Computed properties of PtInAl2 (P-3m1)

This crystal was modelled from PtZnAl2 (P-3m1; itself made from SnCu by substitution) by replacing Zn by In.

VASP relaxed the cell in PBEsol, with PBE PAW potentials (Al, In_d, Pt), a 500 eV cutoff, Gaussian smearing of 0.1 eV. A copy was also relaxed with the machine-learned potential PET-OMAD-S.

Computing times, on virtual CPUs of a shared server
Method | k-points | One run
PBEsol (VASP) | 10×10×7 | 1.8 min on 1 CPU
SCAN (VASP) | 10×10×7 | 9.5 min on 4 CPUs
PET-OMAD-S | n/a | under 1 s on 1 CPU
One run is the wall time to compute the 4-atom cell from scratch, at fixed geometry with those k-points, plus any analysis of its bands, orbitals and charges, which differs between methods.

A machine-learned potential finds that this structure, once disturbed, distorts and gains at least 20 meV per atom. The density of states is a broadened average over interpolated bands, and can be 20% or more from the value at the Fermi level itself. The Fermi velocity is from interpolated bands, which at times puts it 10 to 20% too low.

The crystal is trigonal (P-3m1). Its primitive cell in fractional coordinates:
a, b, c = 4.149, 4.149, 5.368 Å; α, β, γ = 90°, 90°, 120°
Al 0.3333 0.6667 0.1512
Al 0.6667 0.3333 0.8488
In 0 0 0.5
Pt 0 0 0

Formation energy (eV/atom): PBEsol gives −0.462, PET-OMAD-S gives −0.427
Volume per atom (Å³): PBEsol gives 20.00, PET-OMAD-S gives 20.14
Bulk modulus (GPa): PET-OMAD-S gives 78
Density of states at E_F (states/eV per atom): PBEsol gives 0.32
Mean Fermi velocity (10⁵ m/s): PBEsol gives 9.2

It has no band gap in PBEsol.

At 0 K, PET-OMAD-S finds it unstable, with imaginary vibration in a supercell of 32 atoms (down to 46i cm⁻¹).